Tetragonal HfZrZnIn from first principles

HfZrZnIn was modelled from Zr2ZnIn (P4/mmm) by replacing 50% of the Zr by Hf in an ordered pattern.

r2SCAN: meta-GGA DFT (our DFT code), gave the structure
HSE06: hybrid DFT (our DFT code), relaxed for itself
PBEsol: plane-wave DFT (our DFT code), relaxed for itself
PET-OMAD-S: machine-learned potential, relaxed for itself

Computing times, on virtual CPUs of a shared AMD EPYC server
Method | k-points | One run
r2SCAN (our DFT code) | 8×8×8 | 87 s on 1 CPU
PBEsol (our DFT code) | 8×8×8 | 52 s on 1 CPU
OFR2 (VASP) | 8×8×8 | not given
r2SCAN+rVV10 (our DFT code) | 8×8×8 | 66 s on 2 CPUs
HSE06 (our DFT code) | 7×7×7 | 66 s on 8 CPUs
HISS (our DFT code) | 7×7×7 | 81 s on 8 CPUs
PET-OMAD-S | n/a | under 1 s on 1 CPU
One run is the wall time to compute the 8-atom cell from scratch, at fixed geometry with those k-points, plus any analysis of its bands, orbitals and charges, which differs between methods.

HSE06 tends to make a metal's bands too wide and its moments too large, so a GGA is often nearer to measurement. The density of states is a broadened average over interpolated bands, and can be 20% or more from the value at the Fermi level itself.

Property | r2SCAN | HSE06 | PBEsol | PET-OMAD-S
Formation energy (eV/atom) | −0.284 | −0.244 | −0.269 | −0.288
Volume per atom (Å³) | 19.81 | 19.99 | 19.25 | 19.29
Bulk modulus (GPa) | n/a | 103 | 110 | 103
Density of states within 0.4 eV of E_F (states/eV per atom) | 0.74 | 0.62 | 0.78 | n/a
Shear modulus (GPa) | n/a | 31 | 52 | 47
Debye temperature from elasticity (K) | n/a | 224 | 287 | 272

It has no band gap in r2SCAN, and the states at the Fermi level are mainly Zr d and Hf d. It has none in HSE06 or HISS either.

At 0 K, r2SCAN finds no imaginary vibration at the zone centre.

The crystal is tetragonal (I4/mmm). Its primitive cell in fractional coordinates:
a, b, c = 4.331, 4.331, 8.987 Å; α, β, γ = 103.94°, 103.94°, 90°
Zn 0 0.5 0
Zn 0.5 0 0
Hf 0.1112 0.1112 0.2225
Hf 0.3888 0.3888 0.7775
Zr 0.6151 0.6151 0.2302
Zr 0.8849 0.8849 0.7698
In 0.25 0.75 0.5
In 0.75 0.25 0.5